Crystal record: HgGeBi2 (P3m1)

This crystal was derived from CdSiBi2 (P3m1; itself made from GaN by substitution) by replacing Cd by Hg, then replacing Si by Ge.

Structure relaxed by PBEsol in the program GPAW. Relaxed separately: the machine-learned potential PET-MAD-S 1.6.

Computing times, on virtual CPUs of a shared server
Method | k-points | One run
PBEsol (GPAW) | 10×10×5 | 2.2 min on 2 CPUs
r2SCAN (GPAW) | 10×10×5 | 2.9 min on 4 CPUs
PET-MAD-S 1.6 | n/a | under 1 s on 1 CPU
One run is the wall time to compute the 4-atom cell from scratch, at fixed geometry with those k-points, plus any analysis of its bands, orbitals and charges, which differs between methods.

A machine-learned potential finds that this structure, once disturbed, distorts and gains at least 49 meV per atom. The density of states is a broadened average over interpolated bands, and can be 20% or more from the value at the Fermi level itself. The Fermi velocity is from interpolated bands, which at times puts it 10 to 20% too low.

The crystal is trigonal (P3m1). Its primitive cell in POSCAR format:
HgGeBi2
1.0
4.628 0 0
-2.314 4.008 0
0 0 7.5188
Ge Hg Bi
1 1 2
Direct
0 0 0.5116
0.6667 0.3333 0.9859
0 0 0.876
0.6667 0.3333 0.3765

At 0 K, PET-MAD-S 1.6 finds a vibration that is very soft or unstable. In PBEsol it is unstable against its elements.

Property | Method and value
Formation energy (eV/atom) | PBEsol gives 0.268, PET-MAD-S 1.6 gives 0.238
Volume per atom (Å³) | PBEsol gives 34.87, PET-MAD-S 1.6 gives 35.93
Bulk modulus (GPa) | PET-MAD-S 1.6 gives 39
Density of states at E_F (states/eV per atom) | PBEsol gives 0.49
Mean Fermi velocity (10⁵ m/s) | PBEsol gives 4.3

It has no band gap in PBEsol.